Zr3Te2 (I4/mmm)

Zr3Te2 was derived from Hf3Te2 (I4/mmm) by replacing Hf by Zr.

The geometry is from r2SCAN+D3(BJ) (our DFT code, 500 eV cutoff) under symmetry constraints. Values from the hybrid HSE06+D3(BJ) (our DFT code) and rVV10 (our DFT code) follow a separate relaxation.

Computing times, on virtual CPUs of a shared Intel Xeon server
Method | k-points | One run
r2SCAN+D3(BJ) (our DFT code) | 11×11×11 | 79 s on 1 CPU
r2SCAN+D3(BJ) (VASP) | 11×11×11 | not given
rVV10 (our DFT code) | 11×11×11 | 70 s on 1 CPU
r2SCAN+rVV10 (VASP) | 11×11×11 | not given
HSEsol (our DFT code) | 9×9×9 | 37 s on 12 CPUs
HSE06+D3(BJ) (our DFT code) | 9×9×9 | 52 s on 8 CPUs
RPA@r2SCAN (VASP) | n/a | not given
One run is the wall time to compute the 5-atom cell from scratch, at fixed geometry with those k-points, plus any analysis of its bands, orbitals and charges, which differs between methods. The RPA's time for a cell covers about twenty starts of its program, on the primitive cell and several k-meshes, which count as one run.

HSE06+D3(BJ) (our DFT code): In tests on layered crystals, this functional made a layer's own lattice about 1% too small, and put the layers about 3% too close. HSE06+D3(BJ) tends to make a metal's bands too wide and its moments too large, so a GGA is often nearer to measurement. The density of states is a broadened average over interpolated bands, and can be 20% or more from the value at the Fermi level itself.

The crystal is tetragonal (I4/mmm). Its primitive cell in extended XYZ format, in Å:
5
Lattice="0 -3.7478 0 -3.7478 0 0 1.8739 -1.8739 -9.0453" pbc="T T T"
Te -1.874 -1.874 -6.023
Te 0 -3.748 -3.023
Zr 0 0 0
Zr -1.874 -1.874 -1.776
Zr 0 -3.748 -7.269

Property | Method and value
Formation energy (eV/atom) | r2SCAN+D3(BJ) gives −0.866, HSE06+D3(BJ) gives −0.925, rVV10 gives −0.672
Volume per atom (Å³) | r2SCAN+D3(BJ) gives 25.41, HSE06+D3(BJ) gives 23.23, rVV10 gives 26.36
Bulk modulus (GPa) | rVV10 gives 49
Density of states at E_F (states/eV per atom) | r2SCAN+D3(BJ) gives 0.44, HSE06+D3(BJ) gives 0.33, rVV10 gives 0.63
Shear modulus (GPa) | rVV10 gives 32
Highest phonon at Γ (cm⁻¹) | r2SCAN+D3(BJ) gives 223, HSE06+D3(BJ) gives 235, rVV10 gives 210

It has no band gap in r2SCAN+D3(BJ), and the states at the Fermi level are mainly Zr d. It has none in HSEsol or HSE06+D3(BJ) either.

At 0 K, r2SCAN+D3(BJ) finds no imaginary vibration at the zone centre. The RPA's numerical error is about 5 meV per atom in a crystal with a clear gap and 15 in one without, or at times three times that, so it doesn't resolve smaller differences. In RPA@r2SCAN (VASP), at the r2SCAN+D3(BJ) geometry, this crystal's formation energy from the elements is −0.827 eV/atom.